Computed properties of PTaO4 (Amm2)

PTaO4 was modelled from BiTaO4 (Pnc2) by replacing Bi by P.

How was it computed?
Our DFT code relaxed the cell in r2SCAN, with our DFT code's soft PAW datasets, plane waves to 500 eV, Gaussian smearing of 0.02 eV. That geometry also served for the hybrid HSE06 (VASP). A copy was also relaxed with PBEsol (our DFT code).

Computing times, on virtual CPUs of a shared Intel Xeon server
Method | k-points | One run
r2SCAN (our DFT code) | 5×5×5 | 2.9 min on 1 CPU
PBEsol (our DFT code) | 5×5×5 | 1.7 min on 1 CPU
r2SCAN+D3(BJ)-ATM (our DFT code) | 5×5×5 | 86 s on 1 CPU
TASK (VASP) | 5×5×5 | not given
sX-LDA (VASP) | 3×3×3 | not given
HSE06 (VASP) | 3×3×3 | not given
RPA@r2SCAN (VASP) | n/a | not given
One run is the wall time to compute the 12-atom cell from scratch, at fixed geometry with those k-points, plus any analysis of its bands, orbitals and charges, which differs between methods. The RPA's time for a cell covers about twenty starts of its program, on the primitive cell and several k-meshes, which count as one run.

An atom moved by 1.0 Å as the cell relaxed, so its bonds may not be those that it was built with. The cell's proportions changed by 27% as it relaxed. The formation energy's elemental references include orthorhombic P. A static permittivity above about 25 can be sensitive to the pseudopotential for Ta. Programs then differ by 10 to 40%, and two that agree can share an error.

What does the calculation predict?
Band gap (eV): r2SCAN gives 1.69, HSE06 gives 2.75, PBEsol gives 1.21
Formation energy (eV/atom): r2SCAN gives −2.382, PBEsol gives −2.238
Volume per atom (Å³): r2SCAN gives 16.50, PBEsol gives 16.50
Mean static permittivity: r2SCAN gives 25.2
Harmonic-mean electron mass (m_e): r2SCAN gives 1.351, PBEsol gives 1.269
Mean electronic permittivity: r2SCAN gives 3.78

In r2SCAN the valence edge is mainly O p; the conduction edge is mainly P p and Ta d.

What is known of its stability?
At 0 K, r2SCAN finds it unstable, with imaginary vibration at the zone centre (down to 46i cm⁻¹). The RPA's numerical error is about 5 meV per atom in a crystal with a clear gap and 15 in one without, or at times three times that, so it doesn't resolve smaller differences. In RPA@r2SCAN (VASP), at the r2SCAN geometry, this crystal's formation energy from the elements is −2.326 eV/atom.

Where are the atoms?
The crystal is orthorhombic, Amm2 (No. 38), with a = 6.593 Å, b = 5.484 Å, c = 5.477 Å. Its sites are O 4c (0.185, 0, 0.308), 4e (1/2, 0.246, 0.050); Ta 2b (1/2, 0, 0.322); P 2a (0, 0, 0.142). Ta has 6 O at 1.87 to 2.08 Å.